Hexagonal Tb2Co3Si from first principles

The starting structure is that of Zr2Fe3Si (P63/mmc), with Zr replaced by Tb, and Fe replaced by Co.

Method
VASP relaxed the atoms and the lattice in PBE, with PBE PAW potentials (Si, Co, Tb_3), a 520 eV cutoff, Gaussian smearing of 0.1 eV and 6×6×4 k-points along the computed cell's own vectors. The spins are collinear and spin–orbit coupling is left out, so no moment has an orbital part. An atom's moment is the part within a sphere round it, so the atoms' moments needn't add up to the cell's.

Computing times, on virtual CPUs of a shared server
Method | k-points | Work | Runs | Total CPU time
PBE (VASP) | 6×6×4 | 1 cell of 12 atoms, relaxed | 6 | 4.2 h
A total includes any relaxation, mostly from another method's geometry, and further runs for band edges, spin states, other properties or references, whose cells and meshes can differ.

The 4f electrons of Tb are frozen in the core, as in Tb³⁺, so no computed moment includes theirs. By Hund's rules the free ion has 9 μB, from spin and orbit together, and a crystal's field can lower that. The PBE formation energy is against the pure elements, each relaxed by the same method, and has no fitted corrections. In a test on known compounds, such values lay typically 0.05 eV per atom from measured enthalpies, and over 0.18 in one case of ten. It doesn't show whether the crystal is stable against other compounds.

Structure
The crystal is hexagonal (P63/mmc). Its 12-atom cell in POSCAR format:
Tb2Co3Si
1.0
5.255 0 0
-2.6275 4.5509 0
0 0 7.7142
Si Co Tb
2 6 4
Direct
0 0 0
0 0 0.5
0.8338 0.6676 0.25
0.8338 0.1662 0.25
0.1662 0.3324 0.75
0.3324 0.1662 0.25
0.6676 0.8338 0.75
0.1662 0.8338 0.75
0.3333 0.6667 0.4397
0.6667 0.3333 0.9397
0.3333 0.6667 0.0603
0.6667 0.3333 0.5603

Spin moments in μB, without the 4f electrons of Tb, in the same order of atoms:
PBE: 0.00 0.00 0.00 0.00 0.00 0.00 0.00 0.00 0.00 0.00 0.00 0.00

Results
Property | Method and value
Net spin moment of the 12-atom cell, without the 4f electrons of Tb | PBE gives 0.00 μB
Formation energy | PBE gives −0.422 eV/atom
Volume | PBE gives 15.37 Å³ per atom

In PBE the state given has no atom with a moment of 0.1 μB or more, and no gap or one of under 0.1 eV. Its spins started with sizes of 2.5 μB on Co. The crystal was first relaxed from a start with parallel spins, and two other patterns of signs were then tried at that geometry. Both ended with much the same moments as the first. An order that wasn't tried may lie lower. The relaxation kept the symmetry of the atoms and their starting spins. Any distortions of under 0.02 Å were then averaged out.